Computed properties of SnMoSe2Te2 (P3m1)

This crystal was derived from WMoSe2Te2 (P3m1; itself made from WSe2 by substitution) by replacing W by Sn.

Method
Structure relaxed by PBE+D3(BJ) in the program VASP.

Computing times, on virtual CPUs of a shared server
Method | k-points | One run
PBE+D3(BJ) (VASP) | 14×14×3 | 2.5 min on 2 CPUs
revTPSS (VASP) | 14×14×3 | 5.8 min on 2 CPUs
One run is the wall time to compute the 6-atom cell from scratch, at fixed geometry with those k-points, plus any analysis of its bands, orbitals and charges, which differs between methods.

A machine-learned potential finds that this structure, once disturbed, distorts and gains at least 21 meV per atom. The density of states is a broadened average over interpolated bands, and can be 20% or more from the value at the Fermi level itself.

Structure
The crystal is trigonal, P3m1 (No. 156), with a = 3.505 Å, c = 13.927 Å. Its sites are Se 1a (0, 0, 0.6028), 1b (1/3, 2/3, 0.1338); Mo 1a (0, 0, 0.2469); Te 1a (0, 0, 0.9089), 1b (1/3, 2/3, 0.3787); Sn 1b (1/3, 2/3, 0.7290).

Properties
Method | Formation energy (eV/atom) | Volume per atom (Å³) | Density of states at E_F (states/eV per atom)
PBE+D3(BJ) | −0.205 | 24.69 | 0.32

It has no band gap in PBE+D3(BJ), and the states at the Fermi level are mainly Te p and Se p.